Relaxed structures: La3Ni2B2N3

Films of La3Ni2B2N3 with (100) faces were cut to different thicknesses. Each has the bulk's composition, and bare surfaces. The in-plane lattice was held at the bulk's, and all atoms relaxed.

La3Ni2B2N3 (I4/mmm), relaxed in PBEsol (Quantum ESPRESSO):
{"group": "I4/mmm", "cell": {"a": 3.721, "c": 19.806}, "sites": [["B", "4e", 0, 0, 0.2001], ["La", "2a", 0, 0, 0], ["La", "4e", 0, 0, 0.3699], ["N", "2b", 0, 0, 0.5], ["N", "4e", 0, 0, 0.1271], ["Ni", "4d", 0, 0.5, 0.25]]}

The (100) surface of La3Ni2B2N3 (I4/mmm), 3.7 Å film, relaxed in PBEsol (Quantum ESPRESSO):
20
Lattice="19.8057 0 0 0 3.7211 0 0 0 14.8604" pbc="T T F"
La 9.903 1.861 6.059
La 2.274 1.861 6.651
B 6.114 1.861 6.67
B 13.691 1.861 6.67
La 17.532 1.861 6.651
Ni 5.206 0 6.768
Ni 14.6 0 6.768
N 7.541 1.861 6.759
N 12.265 1.861 6.759
N 9.903 0 7.418
N 0 1.861 7.443
N 2.362 0 8.101
N 17.444 0 8.101
Ni 4.697 1.861 8.092
Ni 15.109 1.861 8.092
B 3.788 0 8.191
La 7.629 0 8.21
La 12.176 0 8.21
B 16.017 0 8.191
La 0 0 8.802

The (100) surface of La3Ni2B2N3 (I4/mmm), 5.6 Å film, relaxed in PBEsol (Quantum ESPRESSO):
30
Lattice="19.8057 0 0 0 3.7211 0 0 0 16.7209" pbc="T T F"
La 2.363 1.861 6.512
La 17.443 1.861 6.512
B 6.016 1.861 6.595
N 7.389 1.861 6.573
La 9.903 1.861 6.611
N 12.417 1.861 6.573
B 13.79 1.861 6.595
Ni 4.993 0 6.731
Ni 14.813 0 6.731
N 0 1.861 6.67
La 0 0 8.36
N 2.415 0 8.36
B 3.857 0 8.36
La 7.347 0 8.36
N 9.903 0 8.36
La 12.459 0 8.36
B 15.949 0 8.36
N 17.39 0 8.36
Ni 4.86 1.861 8.36
Ni 14.946 1.861 8.36
Ni 4.993 0 9.99
Ni 14.813 0 9.99
N 0 1.861 10.051
B 6.016 1.861 10.126
N 7.389 1.861 10.148
La 9.903 1.861 10.11
N 12.417 1.861 10.148
B 13.79 1.861 10.126
La 2.363 1.861 10.209
La 17.443 1.861 10.209

The (100) surface of La3Ni2B2N3 (I4/mmm), 7.4 Å film, relaxed in PBEsol (Quantum ESPRESSO):
40
Lattice="19.8057 0 0 0 3.7211 0 0 0 18.5813" pbc="T T F"
La 9.903 1.861 6.421
La 2.417 1.861 6.615
B 5.956 1.861 6.566
N 7.344 1.861 6.554
N 12.461 1.861 6.554
B 13.85 1.861 6.566
La 17.389 1.861 6.615
Ni 4.986 0 6.699
Ni 14.819 0 6.699
N 0 1.861 6.959
N 9.903 0 7.874
N 2.453 0 8.307
La 7.295 0 8.263
La 12.511 0 8.263
N 17.353 0 8.307
B 3.904 0 8.382
B 15.901 0 8.382
Ni 4.909 1.861 8.418
Ni 14.897 1.861 8.418
La 0 0 8.498
La 9.903 1.861 10.084
Ni 4.994 0 10.163
Ni 14.812 0 10.163
B 5.998 1.861 10.199
B 13.807 1.861 10.199
La 2.608 1.861 10.318
N 7.45 1.861 10.274
N 12.356 1.861 10.274
La 17.198 1.861 10.318
N 0 1.861 10.708
N 9.903 0 11.622
Ni 4.917 1.861 11.882
Ni 14.889 1.861 11.882
N 2.559 0 12.027
B 3.947 0 12.015
La 7.486 0 11.966
La 12.32 0 11.966
B 15.859 0 12.015
N 17.247 0 12.027
La 0 0 12.16
